Relaxed structures: AlAs

In AlAs, one Al atom in 27 was replaced by Cd, In or Eu. All runs used one cell of 54 atoms, in which the atoms and the lattice relaxed.

In substituting for Al in AlAs (F-43m), 1 in 27, relaxed in PBE:
{"group": "F-43m", "cell": {"a": 17.234}, "sites": [["Al", "16e", 0.1666, 0.1666, 0.6666], ["Al", "16e", 0.1667, 0.1667, 0.3333], ["Al", "24f", 0, 0, 0.3333], ["Al", "48h", 0.0001, 0.1676, 0.1676], ["As", "4c", 0.25, 0.25, 0.25], ["As", "16e", 0.0833, 0.0833, 0.5833], ["As", "16e", 0.0879, 0.0879, 0.9121], ["As", "24g", 0.0835, 0.25, 0.75], ["As", "48h", 0.0833, 0.0833, 0.25], ["In", "4a", 0, 0, 0]]}

Eu substituting for Al in AlAs (F-43m), 1 in 27, spin-polarized, relaxed in PBE:
{"group": "F-43m", "cell": {"a": 17.296}, "sites": [["Al", "16e", 0.1665, 0.1665, 0.6665], ["Al", "16e", 0.1666, 0.1666, 0.3334], ["Al", "24f", 0, 0, 0.3332], ["Al", "48h", 0.0001, 0.1684, 0.8316], ["As", "4c", 0.25, 0.25, 0.25], ["As", "16e", 0.0833, 0.0833, 0.5833], ["As", "16e", 0.0939, 0.0939, 0.9061], ["As", "24g", 0.0835, 0.25, 0.75], ["As", "48h", 0.0833, 0.0833, 0.2499], ["Eu", "4a", 0, 0, 0]]}
